Crystal record: Hf2WSi2 (P4/mbm)

The starting structure is a calculated one from the Alexandria database (agm003017877).

Method
r2SCAN: meta-GGA DFT (our DFT code), gave the structure
PBEsol: plane-wave DFT (our DFT code), relaxed for itself
SevenNet-l3i5: machine-learned potential, relaxed for itself

Computing times, on virtual CPUs of a shared AMD EPYC server
Method | k-points | One run
r2SCAN (our DFT code) | 5×5×8 | 42 s on 1 CPU
r2SCAN (VASP) | 5×5×8 | not given
PBEsol (our DFT code) | 5×5×8 | 27 s on 1 CPU
r2SCAN+rVV10+SOC (our DFT code) | 5×5×8 | 53 s on 2 CPUs
HSE06 (our DFT code) | 5×5×8 | 62 s on 6 CPUs
HISS (our DFT code) | 5×5×8 | 80 s on 6 CPUs
SevenNet-l3i5 | n/a | under 1 s on 1 CPU
One run is the wall time to compute the 10-atom cell from scratch, at fixed geometry with those k-points, plus any analysis of its bands, orbitals and charges, which differs between methods.

The density of states is a broadened average over interpolated bands, and can be 20% or more from the value at the Fermi level itself.

Properties
Formation energy (eV/atom): r2SCAN gives −0.743, PBEsol gives −0.767, SevenNet-l3i5 gives −0.701
Volume per atom (Å³): r2SCAN gives 16.51, PBEsol gives 16.26, SevenNet-l3i5 gives 16.79
Bulk modulus (GPa): PBEsol gives 192, SevenNet-l3i5 gives 169
Density of states at E_F (states/eV per atom): r2SCAN gives 0.27, PBEsol gives 0.29
Shear modulus (GPa): PBEsol gives 128, SevenNet-l3i5 gives 71
Debye temperature from elasticity (K): PBEsol gives 421, SevenNet-l3i5 gives 320
Highest phonon at Γ (cm⁻¹): PBEsol gives 467, SevenNet-l3i5 gives 407

It has no band gap in r2SCAN, and the states at the Fermi level are mainly Hf d and W d. It has none in HSE06 or HISS either.

Stability
At 0 K, PBEsol finds no imaginary vibration at the zone centre, though SevenNet-l3i5 finds it unstable, with imaginary vibration in a supercell of 80 atoms (down to 47i cm⁻¹).

Structure
data_Hf2WSi2
_symmetry_space_group_name_H-M 'P4/mbm'
_symmetry_Int_Tables_number 127
_cell_length_a 6.643
_cell_length_b 6.643
_cell_length_c 3.741
_cell_angle_alpha 90
_cell_angle_beta 90
_cell_angle_gamma 90
loop_
_atom_site_label
_atom_site_fract_x
_atom_site_fract_y
_atom_site_fract_z
Si1 0.1279 0.3721 0.5
Hf1 0.3257 0.1743 0
W1 0 0 0.5